Relaxed structures: LaNiGe2

Superlattices of LaNiGe2 and LaPtGe2 were built with (001) interfaces. Each has n planes of Ni and then n of Pt, and n was varied. Each stands free: its atoms and lattice relaxed, so the two kinds of layer share one in-plane lattice. The two pure crystals are given unstrained, in the same structure.

LaNiGe2 (Cmcm), relaxed in r2SCAN:
{"group": "Cmcm", "cell": {"a": 4.325, "b": 16.86, "c": 4.24}, "sites": [["Ge", "4c", 0, 0.2501, 0.75], ["Ge", "4c", 0, 0.4567, 0.25], ["La", "4c", 0, 0.1088, 0.25], ["Ni", "4c", 0, 0.3169, 0.25]]}

LaNiGe2 (Cmcm), relaxed in PBEsol:
{"group": "Cmcm", "cell": {"a": 4.262, "b": 16.72, "c": 4.217}, "sites": [["Ge", "4c", 0, 0.2501, 0.25], ["Ge", "4c", 0, 0.4571, 0.75], ["La", "4c", 0, 0.1089, 0.75], ["Ni", "4c", 0, 0.3176, 0.75]]}

LaNiGe2 (Cmcm), relaxed in HSE06:
{"group": "Cmcm", "cell": {"a": 4.31, "b": 16.824, "c": 4.226}, "sites": [["Ge", "4c", 0, 0.2501, 0.75], ["Ge", "4c", 0, 0.4565, 0.25], ["La", "4c", 0, 0.1084, 0.25], ["Ni", "4c", 0, 0.3157, 0.25]]}

LaNiGe2 (Cmcm), relaxed in HSEsol:
{"group": "Cmcm", "cell": {"a": 4.267, "b": 16.656, "c": 4.19}, "sites": [["Ge", "4c", 0, 0.2501, 0.25], ["Ge", "4c", 0, 0.4565, 0.75], ["La", "4c", 0, 0.1084, 0.75], ["Ni", "4c", 0, 0.3157, 0.75]]}

La2NiPtGe4 (Amm2), 1 + 1 superlattice, relaxed in PBEsol:
{"group": "Amm2", "cell": {"a": 4.308, "b": 4.313, "c": 16.985}, "sites": [["Ge", "2a", 0, 0, 0.2444], ["Ge", "2a", 0, 0, 0.5436], ["Ge", "2b", 0.5, 0, 0.4646], ["Ge", "2b", 0.5, 0, 0.7442], ["La", "2a", 0, 0, 0.8925], ["La", "2b", 0.5, 0, 0.1092], ["Ni", "2a", 0, 0, 0.6811], ["Pt", "2b", 0.5, 0, 0.3205]]}

La2NiPtGe4 (Amm2), 1 + 1 superlattice, relaxed in HSE06:
{"group": "Amm2", "cell": {"a": 4.318, "b": 4.357, "c": 17.082}, "sites": [["Ge", "2a", 0, 0, 0.2445], ["Ge", "2a", 0, 0, 0.544], ["Ge", "2b", 0.5, 0, 0.4635], ["Ge", "2b", 0.5, 0, 0.7446], ["La", "2a", 0, 0, 0.8924], ["La", "2b", 0.5, 0, 0.1092], ["Ni", "2a", 0, 0, 0.6826], ["Pt", "2b", 0.5, 0, 0.3193]]}

La2NiPtGe4 (Amm2), 1 + 1 superlattice, relaxed in HSEsol:
{"group": "Amm2", "cell": {"a": 4.28, "b": 4.316, "c": 16.933}, "sites": [["Ge", "2a", 0, 0, 0.2442], ["Ge", "2a", 0, 0, 0.5442], ["Ge", "2b", 0.5, 0, 0.4637], ["Ge", "2b", 0.5, 0, 0.7443], ["La", "2a", 0, 0, 0.8925], ["La", "2b", 0.5, 0, 0.1091], ["Ni", "2a", 0, 0, 0.6826], ["Pt", "2b", 0.5, 0, 0.3193]]}

La2NiPtGe4 (C2/m), 2 + 2 superlattice, relaxed in PBEsol:
{"group": "C2/m", "cell": {"a": 16.983, "b": 4.318, "c": 8.61, "beta": 90.04}, "sites": [["Ge", "4i", 0.0357, 0.5, 0.372], ["Ge", "4i", 0.0431, 0.5, 0.8783], ["Ge", "4i", 0.2458, 0.5, 0.6356], ["Ge", "4i", 0.2463, 0, 0.8849], ["La", "4i", 0.1072, 0, 0.1238], ["La", "4i", 0.1095, 0, 0.6268], ["Ni", "4i", 0.1803, 0.5, 0.8785], ["Pt", "4i", 0.1802, 0.5, 0.3719]]}

La2NiPtGe4 (C2/m), 2 + 2 superlattice, relaxed in HSE06:
{"group": "C2/m", "cell": {"a": 17.081, "b": 4.362, "c": 8.625, "beta": 90.02}, "sites": [["Ge", "4i", 0.0367, 0.5, 0.3722], ["Ge", "4i", 0.0436, 0.5, 0.878], ["Ge", "4i", 0.2461, 0.5, 0.6348], ["Ge", "4i", 0.2464, 0, 0.8848], ["La", "4i", 0.1069, 0, 0.124], ["La", "4i", 0.1094, 0, 0.6265], ["Ni", "4i", 0.182, 0.5, 0.8783], ["Pt", "4i", 0.1815, 0.5, 0.3716]]}

La2NiPtGe4 (C2/m), 2 + 2 superlattice, relaxed in HSEsol:
{"group": "C2/m", "cell": {"a": 16.927, "b": 4.321, "c": 8.553, "beta": 90.01}, "sites": [["Ge", "4i", 0.0366, 0.5, 0.8721], ["Ge", "4i", 0.0438, 0.5, 0.3781], ["Ge", "4i", 0.2459, 0.5, 0.1352], ["Ge", "4i", 0.2464, 0, 0.3849], ["La", "4i", 0.1068, 0, 0.6239], ["La", "4i", 0.1094, 0, 0.1266], ["Ni", "4i", 0.182, 0.5, 0.3786], ["Pt", "4i", 0.1815, 0.5, 0.8716]]}

LaPtGe2 (Cmcm), relaxed in HSE06:
{"group": "Cmcm", "cell": {"a": 4.417, "b": 17.22, "c": 4.419}, "sites": [["Ge", "4c", 0, 0.2501, 0.75], ["Ge", "4c", 0, 0.4636, 0.25], ["La", "4c", 0, 0.1091, 0.25], ["Pt", "4c", 0, 0.3201, 0.25]]}

LaPtGe2 (Cmcm), relaxed in HSEsol:
{"group": "Cmcm", "cell": {"a": 4.381, "b": 17.08, "c": 4.381}, "sites": [["Ge", "4c", 0, 0.2501, 0.25], ["Ge", "4c", 0, 0.4636, 0.75], ["La", "4c", 0, 0.109, 0.75], ["Pt", "4c", 0, 0.3201, 0.75]]}
